Relaxed structures: WMoS4

One point defect at a time was put into WMoS4: S vacancy (next to 3 Mo); S vacancy (next to 3 W). The perfect cell has 24 atoms. Its lattice was held, and the atoms relaxed.

A neutral S vacancy (next to 3 Mo) in WMoS4 (P-6m2), 24-atom cell, relaxed in PBE+D3(BJ) (VASP):
{"group": "P3m1", "cell": {"a": 6.302, "c": 12.101}, "sites": [["Mo", "1b", "1/3", "2/3", 0.4996], ["Mo", "3d", 0.3283, 0.1641, 0.4994], ["S", "1a", 0, 0, 0.6273], ["S", "1b", "1/3", "2/3", 0.131], ["S", "1b", "1/3", "2/3", 0.8705], ["S", "3d", 0.0023, 0.5011, 0.3706], ["S", "3d", 0.3328, 0.1664, 0.131], ["S", "3d", 0.3334, 0.1667, 0.8704], ["S", "3d", 0.5031, 0.0063, 0.6278], ["W", "1a", 0, 0, 0.0006], ["W", "3d", 0.5, 0.0001, 0.0008]]}

A neutral S vacancy (next to 3 W) in WMoS4 (P-6m2), 24-atom cell, relaxed in PBE+D3(BJ) (VASP):
{"group": "P3m1", "cell": {"a": 6.302, "c": 12.101}, "sites": [["Mo", "1a", 0, 0, 0.4996], ["Mo", "3d", 0, 0.5, 0.4992], ["S", "1a", 0, 0, 0.8687], ["S", "1c", "2/3", "1/3", 0.37], ["S", "1c", "2/3", "1/3", 0.6285], ["S", "3d", 0.006, 0.503, 0.8719], ["S", "3d", 0.1663, 0.3326, 0.37], ["S", "3d", 0.1668, 0.3336, 0.6286], ["S", "3d", 0.5008, 0.0015, 0.1304], ["W", "1c", "2/3", "1/3", 0.0009], ["W", "3d", 0.162, 0.3241, 0.0006]]}
